CeLaCo2Si2 (P4mm)

The starting structure is that of CeFeSi (P4/nmm), with half of the Ce replaced by La and Fe replaced by Co in one ordered arrangement.

How was it computed?
The geometry is from PBEsol (VASP, 500 eV cutoff) under symmetry constraints. Single-point runs followed with r2SCAN (VASP) and all-electron LDA (FLEUR). Values from the machine-learned potential PET-OMat-S follow a separate relaxation.

Computing times, on virtual CPUs of a shared server
Method | k-points | One run
PBEsol (VASP) | 9×9×5 | not given
LDA (FLEUR) | 9×9×5 | 52 min on 8 CPUs
r2SCAN (VASP) | 9×9×5 | not given
PET-OMat-S | n/a | under 1 s on 1 CPU
One run is the wall time to compute the 6-atom cell from scratch, at fixed geometry with those k-points, plus any analysis of its bands, orbitals and charges, which differs between methods.

The density of states is a broadened average over interpolated bands, and can be 20% or more from the value at the Fermi level itself. The orbitals' densities at the program's own Fermi level add up to more than the PBEsol density of states. Two such values in three are over 10% too low, and some by half. The spins were started parallel, and another order may lie lower. The k-mesh alone can make changes of about 3% in the density of states, so its trend here is hardly resolved.

Where are the atoms?
data_CeLaCo2Si2
_symmetry_space_group_name_H-M 'P4mm'
_symmetry_Int_Tables_number 99
_cell_length_a 3.983
_cell_length_b 3.983
_cell_length_c 6.91
_cell_angle_alpha 90
_cell_angle_beta 90
_cell_angle_gamma 90
loop_
_atom_site_label
_atom_site_fract_x
_atom_site_fract_y
_atom_site_fract_z
Si1 0 0 0.8335
Si2 0.5 0.5 0.1719
Co1 0 0.5 0.0065
La1 0.5 0.5 0.6716
Ce1 0 0 0.31

What is known of its stability?
At 0 K, PET-OMat-S finds no imaginary vibration in a supercell of 24 atoms.

What does the calculation predict?
Property | Method and value
Formation energy (eV/atom) | PBEsol gives −0.686, PET-OMat-S gives −0.664
Spin moment per atom (μB) | PBEsol gives 0.24, r2SCAN gives 0.26, LDA gives 0.00
Volume per atom (Å³) | PBEsol gives 18.27, PET-OMat-S gives 19.37
Bulk modulus (GPa) | PET-OMat-S gives 77
Density of states at E_F (states/eV per atom) | PBEsol gives 1.28, r2SCAN gives 0.66, LDA gives 1.81

It has no band gap in PBEsol, and the states at the Fermi level are mainly Ce f and Co d. In GPAW, PBEsol gives a density of states at E_F of 1.40 states/eV per atom.